Relaxed structures: NaMoO2

One point defect at a time was put into NaMoO2: O vacancy (site 4 of 4); Na vacancy (site 1 of 2); Mo-on-Na antisite (site 2 of 2). The perfect cell has 32 atoms. Its lattice was held, and the atoms relaxed.

NaMoO2 (P-1), relaxed in r2SCAN:
{"group": "P-1", "cell": {"a": 5.773, "b": 5.837, "c": 6.619, "alpha": 64.14, "beta": 64.38, "gamma": 60.83}, "sites": [["Mo", "2i", 0.0068, 0.7809, 0.4979], ["Mo", "2i", 0.461, 0.7973, 0.4921], ["Na", "2i", 0.0091, 0.7276, 0.0192], ["Na", "2i", 0.4922, 0.7416, 0.0088], ["O", "2i", 0.236, 0.02, 0.2433], ["O", "2i", 0.2384, 0.4715, 0.313], ["O", "2i", 0.2433, 0.013, 0.7373], ["O", "2i", 0.2742, 0.5053, 0.7103]]}

NaMoO2 (P-1), relaxed in r2SCAN+D3(BJ):
{"group": "P-1", "cell": {"a": 5.752, "b": 5.815, "c": 6.578, "alpha": 64.13, "beta": 64.29, "gamma": 60.83}, "sites": [["Mo", "2i", 0.007, 0.7805, 0.4979], ["Mo", "2i", 0.4614, 0.7969, 0.4919], ["Na", "2i", 0.0102, 0.7269, 0.0184], ["Na", "2i", 0.4922, 0.7412, 0.0082], ["O", "2i", 0.2367, 0.0202, 0.2418], ["O", "2i", 0.239, 0.4717, 0.3115], ["O", "2i", 0.2424, 0.0131, 0.7385], ["O", "2i", 0.2738, 0.5046, 0.7119]]}

A neutral O vacancy (site 4 of 4) in NaMoO2 (P-1), 32-atom cell, relaxed in r2SCAN:
31
Lattice="5.8774 -0.0679 0.0048 2.9465 1.6582 5.7149 0.0107 -10.0119 0.0348" pbc="T T T"
Na 2.268 -8.785 0.06
Na 2.166 -3.772 0.084
Na 3.608 -1.225 0.112
Na 0.755 -6.218 0.152
O 3.783 -4.698 1.408
O 6.562 0.284 1.384
O 5.108 -2.104 1.507
O 2.241 -7.142 1.649
O 2.204 -2.143 1.673
O 6.661 -4.64 1.804
O 3.645 0.429 1.774
Mo 6.499 -8.154 2.834
Mo 3.826 -3.162 2.835
Mo 5.285 -0.453 2.848
Mo 3.81 -7.733 2.905
Mo 5.063 -5.483 2.884
Mo 2.495 -5.443 2.874
Mo 6.477 -2.781 2.918
Mo 1.946 -0.412 2.855
O 3.644 -1.315 3.917
O 6.669 -6.353 3.97
O 2.163 -8.777 4.139
O 2.226 -3.733 4.079
O 5.092 -8.823 4.207
O 3.758 -6.218 4.341
O 5.173 -3.805 4.262
O 6.538 -1.226 4.323
Na 6.653 -4.7 5.63
Na 3.633 0.325 5.6
Na 8.048 -7.204 5.695
Na 8.143 -2.15 5.657

A neutral O vacancy (site 4 of 4) in NaMoO2 (P-1), 32-atom cell, relaxed in PBEsol:
31
Lattice="5.8556 -0.0662 0.0041 2.9353 1.6536 5.717 0.0082 -9.9764 0.0339" pbc="T T T"
Na 2.25 -8.751 0.054
Na 2.163 -3.761 0.083
Na 3.599 -1.223 0.11
Na 0.737 -6.205 0.156
O 3.769 -4.676 1.423
O 6.541 0.283 1.4
O 5.092 -2.097 1.516
O 2.228 -7.111 1.649
O 2.2 -2.138 1.686
O 6.643 -4.621 1.806
O 3.63 0.422 1.78
Mo 6.482 -8.115 2.834
Mo 3.806 -3.138 2.835
Mo 5.262 -0.452 2.849
Mo 3.782 -7.716 2.904
Mo 5.048 -5.46 2.883
Mo 2.473 -5.421 2.87
Mo 6.454 -2.784 2.92
Mo 1.952 -0.408 2.858
O 3.628 -1.306 3.915
O 6.642 -6.327 3.96
O 2.156 -8.74 4.14
O 2.209 -3.716 4.068
O 5.074 -8.792 4.196
O 3.739 -6.194 4.32
O 5.145 -3.794 4.255
O 6.514 -1.221 4.309
Na 6.626 -4.68 5.639
Na 3.624 0.33 5.606
Na 8.022 -7.165 5.706
Na 8.107 -2.141 5.658

A neutral O vacancy (site 4 of 4) in NaMoO2 (P-1), 32-atom cell, relaxed in r2SCAN+D3(BJ):
31
Lattice="5.8554 -0.0671 0.0003 2.9312 1.6539 5.6739 0.0098 -9.9753 0.032" pbc="T T T"
Na 2.262 -8.753 0.053
Na 0.744 -6.194 0.146
Na 2.153 -3.758 0.076
Na 3.596 -1.216 0.105
O 3.764 -4.679 1.386
O 6.537 0.286 1.361
O 5.086 -2.095 1.485
O 2.227 -7.114 1.623
O 2.195 -2.135 1.651
O 3.63 0.428 1.75
O 6.633 -4.621 1.775
Mo 6.473 -8.118 2.805
Mo 2.479 -5.423 2.849
Mo 3.807 -3.149 2.81
Mo 1.94 -0.409 2.833
Mo 5.264 -0.45 2.824
Mo 3.791 -7.706 2.88
Mo 5.041 -5.463 2.859
Mo 6.452 -2.772 2.894
O 6.641 -6.327 3.946
O 3.629 -1.309 3.895
O 2.155 -8.742 4.113
O 2.212 -3.719 4.057
O 5.071 -8.788 4.179
O 5.15 -3.792 4.236
O 3.739 -6.195 4.314
O 6.515 -1.221 4.296
Na 6.626 -4.687 5.592
Na 8.114 -2.14 5.616
Na 3.618 0.322 5.563
Na 8.009 -7.171 5.652

A neutral Na vacancy (site 1 of 2) in NaMoO2 (P-1), 32-atom cell, relaxed in r2SCAN:
31
Lattice="5.8774 -0.0679 0.0048 2.9465 1.6582 5.7149 0.0107 -10.0119 0.0348" pbc="T T T"
Na 0.696 -6.303 0.078
Na 2.111 -3.765 0.123
Na 3.753 -1.083 0.068
O 2.304 -7.128 1.407
O 5.242 -2.152 1.413
O 3.611 -4.636 1.516
O 6.541 0.346 1.52
O 5.197 -7.112 1.738
O 2.258 -2.08 1.687
O 6.567 -4.658 1.815
O 3.597 0.367 1.866
Mo 6.878 -8.03 2.821
Mo 2.293 -5.629 2.847
Mo 3.935 -2.981 2.823
Mo 5.224 -0.638 2.847
Mo 3.601 -7.772 2.903
Mo 4.887 -5.433 2.934
Mo 6.537 -2.798 2.908
Mo 1.941 -0.401 2.922
O 5.211 -8.792 3.95
O 2.263 -3.759 3.933
O 6.546 -6.333 4
O 3.635 -1.299 4.065
O 2.291 -8.77 4.206
O 5.223 -3.798 4.245
O 3.591 -6.285 4.324
O 6.518 -1.273 4.349
Na 6.795 -4.81 5.632
Na 3.749 0.469 5.617
Na 5.206 -7.179 5.691
Na 8.089 -2.216 5.683

A neutral Na vacancy (site 1 of 2) in NaMoO2 (P-1), 32-atom cell, relaxed in PBEsol:
31
Lattice="5.8556 -0.0662 0.0041 2.9353 1.6536 5.717 0.0082 -9.9764 0.0339" pbc="T T T"
Na 0.697 -6.287 0.077
Na 2.106 -3.751 0.119
Na 3.747 -1.076 0.067
O 2.296 -7.102 1.421
O 5.222 -2.144 1.427
O 3.597 -4.618 1.525
O 6.515 0.346 1.526
O 5.181 -7.09 1.743
O 2.251 -2.075 1.695
O 6.542 -4.64 1.82
O 3.588 0.367 1.868
Mo 6.841 -8 2.819
Mo 2.28 -5.6 2.846
Mo 3.909 -2.968 2.822
Mo 5.202 -0.627 2.846
Mo 3.59 -7.749 2.904
Mo 4.877 -5.413 2.935
Mo 6.514 -2.795 2.91
Mo 1.942 -0.399 2.924
O 5.188 -8.757 3.946
O 2.252 -3.744 3.929
O 6.519 -6.309 3.995
O 3.617 -1.291 4.058
O 2.281 -8.735 4.198
O 5.2 -3.781 4.237
O 3.572 -6.259 4.312
O 6.491 -1.266 4.335
Na 6.769 -4.799 5.636
Na 3.731 0.471 5.621
Na 5.176 -7.147 5.693
Na 8.052 -2.202 5.684

A neutral Na vacancy (site 1 of 2) in NaMoO2 (P-1), 32-atom cell, relaxed in r2SCAN+D3(BJ):
31
Lattice="5.8554 -0.0671 0.0003 2.9312 1.6539 5.6739 0.0098 -9.9753 0.032" pbc="T T T"
Na 0.692 -6.271 0.073
Na 2.097 -3.75 0.116
Na 3.734 -1.079 0.061
O 2.293 -7.1 1.387
O 5.219 -2.144 1.388
O 3.593 -4.618 1.494
O 6.51 0.348 1.493
O 5.177 -7.088 1.713
O 2.248 -2.072 1.666
O 6.539 -4.639 1.788
O 3.583 0.367 1.839
Mo 6.847 -8.001 2.793
Mo 2.28 -5.606 2.825
Mo 3.917 -2.968 2.797
Mo 5.201 -0.634 2.819
Mo 3.587 -7.743 2.881
Mo 4.868 -5.413 2.913
Mo 6.51 -2.787 2.884
Mo 1.932 -0.396 2.901
O 5.188 -8.76 3.925
O 2.252 -3.742 3.911
O 6.518 -6.31 3.975
O 3.618 -1.291 4.04
O 2.281 -8.735 4.182
O 5.203 -3.782 4.221
O 3.572 -6.262 4.302
O 6.491 -1.266 4.322
Na 6.769 -4.788 5.591
Na 8.056 -2.211 5.639
Na 3.738 0.465 5.578
Na 5.187 -7.155 5.65

A neutral Mo-on-Na antisite (site 2 of 2) in NaMoO2 (P-1), 32-atom cell, relaxed in r2SCAN:
32
Lattice="5.8774 -0.0679 0.0048 2.9465 1.6582 5.7149 0.0107 -10.0119 0.0348" pbc="T T T"
Na 5.186 -8.766 0.094
Na 0.649 -6.271 0.119
Na 2.196 -3.724 0.064
Na 3.605 -1.329 0.108
O 0.904 -9.54 1.425
O 3.774 -4.624 1.41
O 2.101 -7.162 1.523
O 5.111 -2.162 1.494
O 3.703 0.377 1.633
O 6.68 -4.65 1.672
O 5.099 -7.145 1.834
O 2.161 -2.116 1.802
Mo 2.458 -5.436 2.837
Mo 5.394 -0.512 2.801
Mo 6.668 -8.149 2.944
Mo 3.407 -7.958 2.9
Mo 5.077 -5.279 2.886
Mo 3.757 -3.118 2.856
Mo 6.371 -2.97 2.917
Mo 2.129 -0.247 2.887
O 3.731 -1.265 3.945
O 6.637 -6.288 3.977
O 5.04 -8.794 4.095
O 2.166 -3.773 4.086
O 3.801 -6.338 4.217
O 6.661 -1.303 4.222
O 5.047 -3.774 4.338
O 8.017 1.174 4.338
Mo 5.291 -7.139 5.641
Na 8.188 -2.159 5.616
Na 6.637 -4.661 5.702
Na 3.707 0.355 5.687

A neutral Mo-on-Na antisite (site 2 of 2) in NaMoO2 (P-1), 32-atom cell, relaxed in PBEsol:
32
Lattice="5.8556 -0.0662 0.0041 2.9353 1.6536 5.717 0.0082 -9.9764 0.0339" pbc="T T T"
Na 5.164 -8.737 0.09
Na 0.651 -6.251 0.116
Na 2.191 -3.715 0.066
Na 3.596 -1.323 0.098
O 0.907 -9.492 1.438
O 3.759 -4.612 1.429
O 2.096 -7.154 1.524
O 5.094 -2.156 1.497
O 3.672 0.38 1.621
O 6.661 -4.638 1.684
O 5.082 -7.118 1.843
O 2.153 -2.107 1.805
Mo 2.436 -5.424 2.841
Mo 5.357 -0.509 2.795
Mo 6.64 -8.105 2.95
Mo 3.404 -7.932 2.9
Mo 5.06 -5.267 2.892
Mo 3.742 -3.094 2.853
Mo 6.357 -2.958 2.916
Mo 2.122 -0.25 2.887
O 3.714 -1.254 3.943
O 6.603 -6.261 3.991
O 5.019 -8.748 4.101
O 2.156 -3.759 4.078
O 3.8 -6.323 4.211
O 6.629 -1.294 4.207
O 5.026 -3.753 4.323
O 7.99 1.171 4.323
Mo 5.258 -7.114 5.644
Na 8.15 -2.15 5.616
Na 6.607 -4.637 5.705
Na 3.689 0.36 5.693

A neutral Mo-on-Na antisite (site 2 of 2) in NaMoO2 (P-1), 32-atom cell, relaxed in r2SCAN+D3(BJ):
32
Lattice="5.8554 -0.0671 0.0003 2.9312 1.6539 5.6739 0.0098 -9.9753 0.032" pbc="T T T"
Na 5.167 -8.729 0.085
Na 0.637 -6.244 0.11
Na 2.185 -3.707 0.058
Na 3.587 -1.328 0.099
O 0.895 -9.504 1.404
O 3.758 -4.606 1.388
O 2.083 -7.129 1.499
O 5.09 -2.155 1.469
O 6.652 -4.632 1.646
O 3.693 0.369 1.612
O 5.076 -7.119 1.807
O 2.152 -2.106 1.778
Mo 2.444 -5.413 2.814
Mo 3.742 -3.103 2.832
Mo 5.368 -0.512 2.776
Mo 6.637 -8.114 2.92
Mo 3.391 -7.93 2.872
Mo 5.056 -5.259 2.862
Mo 6.348 -2.958 2.893
Mo 2.119 -0.247 2.867
O 3.712 -1.259 3.926
O 6.616 -6.26 3.955
O 5.014 -8.767 4.071
O 2.156 -3.756 4.065
O 3.78 -6.314 4.192
O 6.635 -1.297 4.195
O 5.028 -3.759 4.311
O 7.986 1.172 4.31
Mo 5.274 -7.111 5.598
Na 8.158 -2.149 5.575
Na 3.689 0.351 5.649
Na 6.61 -4.643 5.661
